Relaxed structures from a DFT study of Zn on In's site in In2O3 (Ia-3); C2-symmetric In site

They can include metastable forms, forms that only their symmetry keeps from distorting, and reference structures, such as a clean host or a free molecule. Many lattices were held, and may come from another functional.

A supercell with the defect (31 In, 48 O and 1 Zn atoms, charge -1), relaxed in r2SCAN:
80
Lattice="0 0 -10.1756 0 10.1756 0 10.1756 0 0" pbc="T T T"
In 7.628 2.196 -10.174
In 2.555 2.871 -10.163
In 0.004 5.089 -10.172
In 5.083 5.093 -10.169
In 7.629 7.295 -10.167
In 0.031 0.005 -10.149
In 5.062 0.006 -10.144
In 2.56 8.008 -10.133
O 3.658 1.346 -9.197
O 6.507 3.741 -9.204
O 1.432 6.429 -9.206
O 8.751 8.837 -9.205
O 9.208 1.433 -8.831
O 0.97 3.66 -8.832
O 6.061 6.515 -8.824
O 4.123 8.755 -8.834
O 6.446 0.972 -8.749
O 3.742 4.128 -8.748
O 8.838 6.067 -8.746
O 1.366 9.223 -8.73
In 5.06 2.515 -7.97
In 0.032 7.659 -7.98
Zn 2.859 -0.001 -7.631
In 7.98 0 -7.632
In 2.198 5.088 -7.632
In 7.287 5.088 -7.632
In 0.032 2.517 -7.283
In 5.061 7.661 -7.294
O 1.367 0.952 -6.534
O 8.838 4.109 -6.518
O 3.743 6.048 -6.515
O 6.446 9.203 -6.514
O 4.124 1.422 -6.429
O 6.061 3.661 -6.439
O 0.971 6.515 -6.431
O 9.208 8.743 -6.432
O 8.752 1.339 -6.059
O 1.433 3.746 -6.056
O 6.508 6.435 -6.058
O 3.658 8.83 -6.067
In 2.561 2.167 -5.13
In 7.629 2.881 -5.096
In 0.004 5.086 -5.092
In 5.083 5.083 -5.094
In 2.555 7.305 -5.1
In 7.628 7.98 -5.089
In 0.031 10.171 -5.115
In 5.062 10.17 -5.12
O 6.51 1.34 -4.122
O 3.657 3.735 -4.123
O 8.749 6.432 -4.117
O 1.425 8.827 -4.107
O 3.743 0.965 -3.656
O 0.974 1.426 -3.749
O 9.203 3.662 -3.744
O 6.432 4.115 -3.663
O 1.346 6.061 -3.665
O 4.12 6.509 -3.74
O 6.056 8.752 -3.744
O 8.836 9.211 -3.669
In 5.081 2.535 -2.893
In 0.002 7.638 -2.885
In 2.199 0 -2.544
In 7.284 0 -2.544
In 2.889 5.088 -2.544
In 7.973 5.088 -2.544
In 0.002 2.538 -2.204
In 5.081 7.641 -2.194
O 8.836 0.965 -1.419
O 1.346 4.114 -1.422
O 6.433 6.061 -1.424
O 3.743 9.211 -1.432
O 6.056 1.423 -1.343
O 4.12 3.667 -1.348
O 9.203 6.514 -1.344
O 0.974 8.749 -1.338
O 1.426 1.349 -0.98
O 8.749 3.744 -0.972
O 3.657 6.441 -0.965
O 6.51 8.835 -0.966

A supercell with the defect (63 In, 96 O and 1 Zn atoms, charge -1), relaxed in r2SCAN:
160
Lattice="-10.1756 -10.1756 0 -10.1756 0 -10.1756 0 -10.1756 -10.1756" pbc="T T T"
O -11.605 -11.513 -19.38
O -14.291 -13.834 -19.006
O -16.607 -16.22 -18.923
In -13.063 -15.267 -17.811
In -12.373 -10.176 -17.807
In -15.26 -12.721 -17.46
In -10.144 -7.659 -17.461
O -16.608 -14.288 -16.689
O -13.921 -11.144 -16.689
O -8.813 -9.222 -16.708
O -16.229 -18.929 -16.601
O -14.291 -16.686 -16.614
O -11.151 -11.608 -16.607
O -18.917 -16.602 -16.233
O -13.837 -13.919 -16.231
O -11.605 -8.838 -16.235
In -12.726 -17.467 -15.267
In -15.268 -15.272 -15.266
In -17.806 -13.066 -15.261
In -12.716 -12.372 -15.262
In -15.261 -10.175 -15.26
In -10.145 -10.179 -15.29
In -7.617 -8.008 -15.307
In -10.173 -5.093 -15.268
O -13.84 -19.012 -14.299
O -16.697 -16.614 -14.297
O -11.603 -13.92 -14.29
O -8.751 -11.524 -14.28
O -13.837 -8.831 -14.291
O -11.147 -16.691 -13.92
O -16.232 -13.838 -13.919
O -14.293 -11.603 -13.918
O -9.201 -8.748 -13.921
O -11.147 -6.513 -13.919
O -13.921 -16.236 -13.836
O -19.008 -14.293 -13.838
O -8.828 -14.289 -13.84
O -11.516 -11.14 -13.842
O -6.43 -9.212 -13.827
In -15.272 -17.816 -13.073
In -10.176 -12.716 -13.064
In -17.461 -15.263 -12.72
In -12.378 -15.263 -12.719
In -13.064 -10.179 -12.712
In -7.976 -10.172 -12.722
In -2.889 -10.172 -12.727
In -12.375 -5.088 -12.72
In -10.176 -17.811 -12.374
In -15.272 -12.711 -12.366
In -5.085 -12.719 -12.381
In -10.172 -7.634 -12.38
O -11.516 -19.387 -11.597
O -8.828 -16.238 -11.599
O -13.921 -14.291 -11.603
O -16.605 -11.139 -11.612
O -6.433 -11.147 -11.598
O -11.518 -9.203 -11.6
O -8.832 -6.058 -11.601
O -11.147 -13.837 -11.519
O -19.376 -11.603 -11.519
O -9.205 -11.601 -11.515
O -14.294 -8.753 -11.518
O -4.117 -8.748 -11.521
O -6.056 -6.514 -11.52
O -11.147 -3.663 -11.52
O -11.603 -16.607 -11.149
O -16.697 -13.913 -11.142
O -6.511 -13.917 -11.145
O -13.84 -11.515 -11.14
O -3.661 -11.52 -11.148
O -8.748 -8.831 -11.143
O -11.599 -6.433 -11.145
In -7.621 -17.483 -10.161
In -10.173 -15.267 -10.176
In -12.726 -13.06 -10.172
In -7.63 -12.376 -10.176
In -10.174 -10.174 -10.175
In -5.086 -10.176 -10.179
In -12.726 -7.976 -10.173
In -2.54 -7.979 -10.177
In -7.63 -7.286 -10.177
In -15.263 -5.091 -10.172
In -10.173 -5.082 -10.171
In -5.092 -5.079 -10.173
In -12.714 -2.884 -10.17
In -17.792 -12.343 -10.133
In -20.321 -10.172 -10.149
In -15.29 -10.169 -10.141
O -8.75 -13.916 -9.206
O -11.596 -11.521 -9.206
O -16.694 -8.83 -9.194
O -6.513 -8.833 -9.207
O -13.843 -6.434 -9.202
O -3.661 -6.432 -9.208
O -8.742 -3.749 -9.206
O -9.206 -16.689 -8.834
O -11.519 -14.292 -8.75
O -14.291 -13.84 -8.825
O -16.228 -11.598 -8.838
O -6.055 -11.602 -8.829
O -11.138 -8.749 -8.831
O -0.975 -8.743 -8.832
O -9.203 -6.516 -8.831
O -6.432 -6.063 -8.751
O -8.827 -11.145 -8.748
O -13.902 -9.201 -8.749
O -3.746 -9.207 -8.75
O -11.514 -4.109 -8.744
O -8.812 -0.954 -8.731
In -10.174 -12.72 -7.977
In -15.293 -7.662 -7.966
In -5.084 -7.631 -7.979
In -10.144 -2.516 -7.979
In -7.976 -15.267 -7.632
Zn -17.495 -10.175 -7.633
In -12.373 -10.176 -7.632
In -7.284 -10.176 -7.632
In -7.976 -5.085 -7.631
In -2.888 -5.084 -7.628
In -10.174 -7.631 -7.287
In -5.117 -2.513 -7.297
O -13.902 -11.15 -6.515
O -8.827 -9.206 -6.515
O -11.518 -6.059 -6.513
O -1.338 -6.066 -6.519
O -6.431 -4.132 -6.516
O -9.203 -13.835 -6.433
O -11.138 -11.602 -6.433
O -6.056 -8.75 -6.434
O -4.115 -6.517 -6.433
O -9.206 -3.662 -6.43
O -6.513 -11.519 -6.057
O -11.596 -8.831 -6.058
O -8.75 -6.435 -6.058
O -3.667 -3.741 -6.062
O -6.518 -1.346 -6.07
In -12.726 -12.376 -5.09
In -10.174 -10.178 -5.088
In -7.63 -7.976 -5.087
In -2.539 -7.292 -5.093
In -10.173 -5.084 -5.087
In -5.087 -5.084 -5.091
In -7.621 -2.868 -5.103
In -5.115 -0.006 -5.123
O -8.747 -11.52 -4.12
O -6.511 -6.435 -4.118
O -1.424 -3.743 -4.119
O -11.518 -11.148 -3.664
O -6.433 -9.204 -3.665
O -9.205 -8.75 -3.748
O -3.741 -6.059 -3.664
O -6.058 -3.667 -3.74
O -4.118 -1.422 -3.746
In -10.172 -12.718 -2.883
In -5.085 -7.633 -2.883
In -7.976 -10.179 -2.541
In -7.289 -5.088 -2.544
O -3.741 -4.116 -1.423
O -6.057 -6.509 -1.347
O -8.751 -8.827 -0.983

A supercell with the defect (31 In, 48 O and 1 Zn atoms, charge -1), relaxed in HSE06:
80
Lattice="0 0 -10.1514 0 10.1514 0 10.1514 0 0" pbc="T T T"
In 0.029 0.003 -10.126
In 5.052 0.004 -10.12
In 7.611 2.189 -10.15
In 2.55 2.866 -10.14
In 0.005 5.077 -10.148
In 5.072 5.08 -10.145
In 7.612 7.275 -10.143
In 2.554 7.989 -10.11
O 3.659 1.35 -9.183
O 6.492 3.731 -9.181
O 1.428 6.413 -9.183
O 8.73 8.814 -9.181
O 9.186 1.427 -8.81
O 0.971 3.652 -8.811
O 6.05 6.497 -8.803
O 4.116 8.729 -8.816
O 6.434 0.971 -8.73
O 3.734 4.117 -8.729
O 8.817 6.053 -8.727
O 1.357 9.193 -8.717
In 5.051 2.509 -7.953
In 0.031 7.639 -7.962
Zn 2.854 0 -7.614
In 7.963 0 -7.614
In 2.193 5.076 -7.613
In 7.269 5.076 -7.613
In 0.031 2.513 -7.264
In 5.05 7.642 -7.274
O 1.358 0.958 -6.51
O 8.817 4.099 -6.5
O 3.734 6.034 -6.498
O 6.434 9.18 -6.497
O 4.116 1.423 -6.411
O 6.05 3.654 -6.424
O 0.971 6.499 -6.416
O 9.186 8.724 -6.418
O 8.73 1.337 -6.046
O 1.428 3.738 -6.044
O 6.493 6.42 -6.045
O 3.659 8.802 -6.045
In 2.555 2.163 -5.117
In 7.612 2.876 -5.084
In 0.005 5.075 -5.08
In 5.072 5.071 -5.082
In 2.55 7.286 -5.087
In 7.611 7.962 -5.077
In 0.03 10.148 -5.101
In 5.052 10.147 -5.107
O 6.495 1.339 -4.109
O 3.651 3.726 -4.111
O 8.731 6.418 -4.105
O 1.421 8.805 -4.097
O 0.974 1.422 -3.737
O 9.18 3.655 -3.734
O 6.419 4.104 -3.656
O 1.345 6.048 -3.657
O 4.11 6.491 -3.729
O 6.045 8.732 -3.734
O 8.814 9.186 -3.661
O 3.734 0.966 -3.648
In 5.07 2.529 -2.887
In 0.003 7.619 -2.88
In 2.193 0 -2.538
In 7.266 0 -2.538
In 2.885 5.076 -2.538
In 7.957 5.076 -2.538
In 0.003 2.532 -2.196
In 5.07 7.623 -2.189
O 8.815 0.965 -1.415
O 1.345 4.103 -1.419
O 6.419 6.047 -1.42
O 3.734 9.186 -1.428
O 6.045 1.419 -1.342
O 4.11 3.66 -1.346
O 9.181 6.497 -1.342
O 0.973 8.73 -1.338
O 1.421 1.346 -0.978
O 8.731 3.734 -0.971
O 3.651 6.426 -0.965
O 6.495 8.812 -0.966

A supercell with the defect (31 In, 48 O and 1 Zn atoms, charge -1), relaxed in PBEsol:
80
Lattice="0 0 -10.1698 0 10.1698 0 10.1698 0 0" pbc="T T T"
In 7.625 2.193 -10.168
In 2.555 2.871 -10.157
In 0.005 5.086 -10.166
In 5.082 5.09 -10.164
In 7.626 7.288 -10.161
In 0.032 0.004 -10.142
In 5.06 0.007 -10.139
In 2.56 8.006 -10.127
O 3.654 1.343 -9.187
O 6.502 3.738 -9.197
O 1.432 6.426 -9.2
O 8.749 8.832 -9.199
O 9.203 1.431 -8.826
O 0.972 3.659 -8.827
O 6.059 6.51 -8.819
O 4.117 8.759 -8.823
O 6.443 0.974 -8.746
O 3.742 4.124 -8.744
O 8.834 6.065 -8.743
O 1.369 9.219 -8.724
In 5.059 2.514 -7.968
In 0.034 7.655 -7.978
Zn 2.867 0 -7.628
In 7.978 0 -7.628
In 2.195 5.085 -7.627
In 7.282 5.085 -7.627
In 0.034 2.515 -7.276
In 5.059 7.656 -7.288
O 1.37 0.95 -6.531
O 8.834 4.105 -6.513
O 3.742 6.046 -6.51
O 6.443 9.196 -6.508
O 4.118 1.413 -6.431
O 6.059 3.659 -6.435
O 0.973 6.51 -6.427
O 9.202 8.739 -6.429
O 8.749 1.338 -6.056
O 1.432 3.744 -6.054
O 6.503 6.431 -6.057
O 3.654 8.828 -6.069
In 2.56 2.163 -5.127
In 7.626 2.881 -5.093
In 0.005 5.084 -5.089
In 5.082 5.08 -5.091
In 2.555 7.3 -5.098
In 7.625 7.977 -5.087
In 0.033 10.165 -5.113
In 5.06 10.163 -5.116
O 6.505 1.339 -4.119
O 3.657 3.732 -4.12
O 8.747 6.429 -4.113
O 1.424 8.822 -4.104
O 3.742 0.965 -3.656
O 0.976 1.424 -3.747
O 9.197 3.662 -3.742
O 6.43 4.111 -3.663
O 1.347 6.06 -3.665
O 4.118 6.504 -3.737
O 6.054 8.748 -3.742
O 8.832 9.205 -3.669
In 5.079 2.533 -2.893
In 0.003 7.633 -2.885
In 2.196 0 -2.542
In 7.28 0 -2.542
In 2.89 5.085 -2.543
In 7.972 5.085 -2.543
In 0.003 2.536 -2.2
In 5.079 7.636 -2.191
O 8.832 0.965 -1.416
O 1.347 4.11 -1.419
O 6.43 6.058 -1.422
O 3.742 9.204 -1.429
O 6.055 1.421 -1.343
O 4.117 3.666 -1.348
O 9.198 6.509 -1.344
O 0.976 8.745 -1.337
O 1.424 1.348 -0.98
O 8.747 3.741 -0.972
O 3.658 6.438 -0.966
O 6.506 8.83 -0.966
